Relaxed structures: ZrO2

The amount of F in ZrO2 was varied, by putting it in place of one O atom (3-fold site) in cells of 24 and 12 atoms. In each cell the atoms and the lattice relaxed.

F substituting for O (3-fold site) in ZrO2 (Pca21), 6.25% F, relaxed in PBE (VASP):
24
Lattice="-0.0031 5.1598 5.2067 -0.0432 -5.0686 5.1162 5.3024 -5.0933 -0.069" pbc="T T T"
O 0.724 -0.317 0.472
Zr 2.467 -1.353 1.246
Zr 5.136 -3.758 1.253
O 1.22 -2.733 2.548
O 3.868 -2.254 2.596
O 4.538 -4.73 3.057
O 1.896 -0.275 3.073
Zr 0.127 -1.362 3.839
Zr 2.873 -3.609 3.862
Zr 0.104 3.716 3.94
O 4.051 -7.424 5.118
O 1.399 -2.7 5.113
O 4.031 -2.284 5.176
O 1.423 2.423 5.162
O 3.349 -4.719 5.624
O 0.718 -0.286 5.698
O 3.355 0.387 5.702
Zr 2.465 -1.368 6.349
Zr 5.113 -3.74 6.424
O 1.174 -2.591 7.7
O 3.822 -2.263 7.744
O 4.586 -4.687 8.232
F 1.923 -0.234 8.263
Zr 2.779 -3.691 8.999

F substituting for O (3-fold site) in ZrO2 (Pca21), 12.5% F, spin-polarized, relaxed in PBE (VASP):
12
Lattice="0.068 5.1425 0.0159 -0.0406 0.016 5.1795 5.3133 0.0712 -0.0425" pbc="T T T"
O 4.123 2.775 -0.013
O 1.401 2.212 0.101
O 3.408 0.359 0.49
O 0.766 4.744 0.558
Zr 2.529 3.764 1.143
Zr 5.155 1.393 1.314
O 1.263 2.493 2.641
O 3.911 2.85 2.558
F 1.945 5.013 2.969
O 4.581 0.415 3.126
Zr 2.857 1.581 3.9
Zr 0.168 3.754 3.967
